Relaxed structures: CrF3

In CrF3, a fraction x of the Cr atoms was replaced by Fe. Every composition used one cell of 8 atoms with 2 of these sites, and the atoms and the lattice relaxed.

CrF3 (R-3c), spin-polarized, relaxed in HSE06:
{"group": "R-3c", "cell": {"a": 5.071, "c": 13.207}, "sites": [["Cr", "6b", 0, 0, 0], ["F", "18e", 0, 0.3942, 0.75]]}

CrF3 (R-3c), spin-polarized, relaxed in HISS:
{"group": "R-3c", "cell": {"a": 5.092, "c": 13.186}, "sites": [["Cr", "6b", 0, 0, 0], ["F", "18e", 0, 0.4005, 0.25]]}

CrFeF6 (R-3), spin-polarized, not the ground state, relaxed in PBEsol:
{"group": "R-3", "cell": {"a": 5.147, "c": 13.268}, "sites": [["Cr", "3a", 0, 0, 0], ["F", "18f", 0.0031, 0.5982, 0.7494], ["Fe", "3b", 0, 0, 0.5]]}

CrFeF6 (R-3), spin-polarized, not the ground state, relaxed in r2SCAN:
{"group": "R-3", "cell": {"a": 5.051, "c": 13.346}, "sites": [["Cr", "3a", 0, 0, 0], ["F", "18f", 0.002, 0.6143, 0.7497], ["Fe", "3b", 0, 0, 0.5]]}

CrFeF6 (R-3), spin-polarized, not the ground state, relaxed in HISS:
{"group": "R-3", "cell": {"a": 5.259, "c": 13.253}, "sites": [["Cr", "3a", 0, 0, 0], ["F", "18f", 0.0019, 0.5722, 0.7496], ["Fe", "3b", 0, 0, 0.5]]}

FeF3 (R-3c), spin-polarized, not the ground state, relaxed in HSE06:
{"group": "R-3c", "cell": {"a": 5.283, "c": 13.399}, "sites": [["F", "18e", 0, 0.4207, 0.75], ["Fe", "6b", 0, 0, 0]]}

FeF3 (R-3c), spin-polarized, not the ground state, relaxed in HISS:
{"group": "R-3c", "cell": {"a": 5.289, "c": 13.358}, "sites": [["F", "18e", 0, 0.4259, 0.75], ["Fe", "6b", 0, 0, 0]]}
